Relaxed structures: Zr4PtCu

One point defect at a time was put into Zr4PtCu: Cu vacancy; Zr vacancy (14-fold site); Pt-on-Zr antisite (14-fold site). The perfect cell has 24 atoms. Its lattice was held, and the atoms relaxed.

A neutral Cu vacancy in Zr4PtCu (P4/mmm), 24-atom cell, relaxed in r2SCAN:
{"group": "I4/mmm", "cell": {"a": 6.615, "c": 21.657}, "sites": [["Cu", "2a", 0, 0, 0], ["Cu", "4c", 0, 0.5, 0], ["Pt", "8f", 0.25, 0.25, 0.25], ["Zr", "4e", 0, 0, 0.1705], ["Zr", "4e", 0, 0, 0.3259], ["Zr", "8g", 0, 0.5, 0.1716], ["Zr", "16m", 0.2458, 0.2458, 0.4241]]}

A neutral Cu vacancy in Zr4PtCu (P4/mmm), 24-atom cell, relaxed in PBEsol:
{"group": "I4/mmm", "cell": {"a": 6.559, "c": 21.379}, "sites": [["Cu", "2a", 0, 0, 0], ["Cu", "4c", 0, 0.5, 0], ["Pt", "8f", 0.25, 0.25, 0.25], ["Zr", "4e", 0, 0, 0.1701], ["Zr", "4e", 0, 0, 0.3259], ["Zr", "8g", 0, 0.5, 0.1714], ["Zr", "16m", 0.2453, 0.2453, 0.4246]]}

A neutral Zr vacancy (14-fold site) in Zr4PtCu (P4/mmm), 24-atom cell, relaxed in r2SCAN:
{"group": "I4mm", "cell": {"a": 6.615, "c": 21.657}, "sites": [["Cu", "2a", 0, 0, 0.5077], ["Cu", "2a", 0, 0, 0.9902], ["Cu", "4b", 0, 0.5, 0.0001], ["Pt", "8c", 0.2392, 0.2392, 0.7484], ["Zr", "2a", 0, 0, 0.1844], ["Zr", "2a", 0, 0, 0.6705], ["Zr", "2a", 0, 0, 0.8314], ["Zr", "4b", 0, 0.5, 0.1729], ["Zr", "4b", 0, 0.5, 0.3248], ["Zr", "8c", 0.2437, 0.2437, 0.0778], ["Zr", "8c", 0.2475, 0.2475, 0.4219]]}

A neutral Zr vacancy (14-fold site) in Zr4PtCu (P4/mmm), 24-atom cell, relaxed in PBEsol:
{"group": "I4mm", "cell": {"a": 6.559, "c": 21.379}, "sites": [["Cu", "2a", 0, 0, 0.5015], ["Cu", "2a", 0, 0, 0.9952], ["Cu", "4b", 0, 0.5, 0.4988], ["Pt", "8c", 0.2422, 0.2422, 0.2516], ["Zr", "2a", 0, 0, 0.1758], ["Zr", "2a", 0, 0, 0.6766], ["Zr", "2a", 0, 0, 0.828], ["Zr", "4b", 0, 0.5, 0.1737], ["Zr", "4b", 0, 0.5, 0.3255], ["Zr", "8c", 0.2497, 0.2497, 0.0773], ["Zr", "8c", 0.2499, 0.2499, 0.4209]]}

A neutral Pt-on-Zr antisite (14-fold site) in Zr4PtCu (P4/mmm), 24-atom cell, relaxed in r2SCAN:
{"group": "I4mm", "cell": {"a": 6.615, "c": 21.657}, "sites": [["Cu", "2a", 0, 0, 0.5113], ["Cu", "2a", 0, 0, 0.9888], ["Cu", "4b", 0, 0.5, 0.4983], ["Pt", "2a", 0, 0, 0.3531], ["Pt", "8c", 0.2316, 0.2316, 0.7457], ["Zr", "2a", 0, 0, 0.1876], ["Zr", "2a", 0, 0, 0.6661], ["Zr", "2a", 0, 0, 0.8313], ["Zr", "4b", 0, 0.5, 0.171], ["Zr", "4b", 0, 0.5, 0.3222], ["Zr", "8c", 0.2409, 0.2409, 0.0767], ["Zr", "8c", 0.2469, 0.2469, 0.4216]]}

A neutral Pt-on-Zr antisite (14-fold site) in Zr4PtCu (P4/mmm), 24-atom cell, relaxed in PBEsol:
{"group": "I4mm", "cell": {"a": 6.559, "c": 21.379}, "sites": [["Cu", "2a", 0, 0, 0.0044], ["Cu", "2a", 0, 0, 0.4957], ["Cu", "4b", 0, 0.5, 0.4964], ["Pt", "2a", 0, 0, 0.3558], ["Pt", "8c", 0.2289, 0.2289, 0.2505], ["Zr", "2a", 0, 0, 0.168], ["Zr", "2a", 0, 0, 0.679], ["Zr", "2a", 0, 0, 0.8223], ["Zr", "4b", 0, 0.5, 0.1728], ["Zr", "4b", 0, 0.5, 0.3236], ["Zr", "8c", 0.2451, 0.2451, 0.5759], ["Zr", "8c", 0.2453, 0.2453, 0.9203]]}
